Relaxed structures: Na2O

Films of Na2O with (111) faces were cut to different thicknesses. Each has the bulk's composition, and bare surfaces. The in-plane lattice was held at the bulk's, and all atoms relaxed.

The (111) surface of Na2O (Fm-3m), 9.6 Å film, relaxed in PBEsol (GPAW):
9
Lattice="3.9116 0 0 -1.9558 3.3875 0 0 0 20.9845" pbc="T T F"
Na 0 0 6.486
O 0 2.258 7.295
Na 1.956 1.129 8.092
Na 0 2.258 9.694
O 1.956 1.129 10.492
Na 0 0 11.291
Na 1.956 1.129 12.892
O 0 0 13.69
Na 0 2.258 14.499

The (111) surface of Na2O (Fm-3m), 12.8 Å film, relaxed in PBEsol (GPAW):
12
Lattice="3.9116 0 0 -1.9558 3.3875 0 0 0 24.1783" pbc="T T F"
Na 0 0 6.482
O 0 2.258 7.292
Na 1.956 1.129 8.089
Na 0 2.258 9.691
O 1.956 1.129 10.491
Na 0 0 11.29
Na 1.956 1.129 12.889
O 0 0 13.687
Na 0 2.258 14.487
Na 0 0 16.089
O 0 2.258 16.887
Na 1.956 1.129 17.696

The (111) surface of Na2O (Fm-3m), 16.0 Å film, relaxed in PBEsol (GPAW):
15
Lattice="3.9116 0 0 -1.9558 3.3875 0 0 0 27.3721" pbc="T T F"
Na 0 0 6.486
O 0 2.258 7.295
Na 1.956 1.129 8.092
Na 0 2.258 9.693
O 1.956 1.129 10.492
Na 0 0 11.29
Na 1.956 1.129 12.888
O 0 0 13.686
Na 0 2.258 14.485
Na 0 0 16.082
O 0 2.258 16.88
Na 1.956 1.129 17.679
Na 0 2.258 19.28
O 1.956 1.129 20.077
Na 0 0 20.886

The (111) surface of Na2O (Fm-3m), 19.2 Å film, relaxed in PBEsol (GPAW):
18
Lattice="3.9116 0 0 -1.9558 3.3875 0 0 0 30.5659" pbc="T T F"
Na 0 0 6.489
O 0 2.258 7.299
Na 1.956 1.129 8.096
Na 0 2.258 9.695
O 1.956 1.129 10.494
Na 0 0 11.291
Na 1.956 1.129 12.888
O 0 0 13.687
Na 0 2.258 14.485
Na 0 0 16.081
O 0 2.258 16.879
Na 1.956 1.129 17.678
Na 0 2.258 19.275
O 1.956 1.129 20.072
Na 0 0 20.871
Na 1.956 1.129 22.47
O 0 0 23.267
Na 0 2.258 24.077
